Mg3Y4Sn (R-3m)

The starting structure is a calculated one from the Alexandria database (agm005924324).

VASP relaxed the cell in r2SCAN, with PBE PAW potentials (Mg, Y_sv, Sn_d), a 450 eV cutoff, Gaussian smearing of 0.1 eV. That geometry also served for the hybrid HSE06 (VASP). A copy was also relaxed with PBEsol (VASP) and the machine-learned potential PET-OMAD-S.

Computing times, on virtual CPUs of a shared Intel Xeon server
Method | k-points | One run
r2SCAN (VASP) | 8×8×8 | not given
r2SCAN (GPAW) | 8×8×8 | 13 min on 8 CPUs
PBEsol (VASP) | 8×8×8 | not given
r2SCAN-L (VASP) | 8×8×8 | not given
HSE06 (VASP) | 6×6×6 | not given
PET-OMAD-S | n/a | under 1 s on 1 CPU
One run is the wall time to compute the 8-atom cell from scratch, at fixed geometry with those k-points, plus any analysis of its bands, orbitals and charges, which differs between methods. HSE06 (VASP) takes its exact exchange from every second k-point along each axis.

HSE06 tends to make a metal's bands too wide and its moments too large, so a GGA is often nearer to measurement. The density of states is a broadened average over interpolated bands, and can be 20% or more from the value at the Fermi level itself.

data_Mg3Y4Sn
_symmetry_space_group_name_H-M 'R-3m'
_symmetry_Int_Tables_number 166
_cell_length_a 5.336
_cell_length_b 5.336
_cell_length_c 26.158
_cell_angle_alpha 90
_cell_angle_beta 90
_cell_angle_gamma 120
loop_
_atom_site_label
_atom_site_fract_x
_atom_site_fract_y
_atom_site_fract_z
Mg1 0 0 0
Mg2 0 0 0.2549
Y1 0 0 0.1256
Y2 0 0 0.3763
Sn1 0 0 0.5

Property | Method and value
Formation energy (eV/atom) | r2SCAN gives −0.338, PBEsol gives −0.313, PET-OMAD-S gives −0.308
Volume per atom (Å³) | r2SCAN gives 26.87, PBEsol gives 25.90, PET-OMAD-S gives 25.92
Bulk modulus (GPa) | PET-OMAD-S gives 46
Density of states at E_F (states/eV per atom) | r2SCAN gives 0.68, HSE06 gives 0.53, PBEsol gives 0.77

It has no band gap in r2SCAN, and the states at the Fermi level are mainly Y d. It has none in HSE06 either.

At 0 K, PET-OMAD-S finds no imaginary vibration in a supercell of 32 atoms.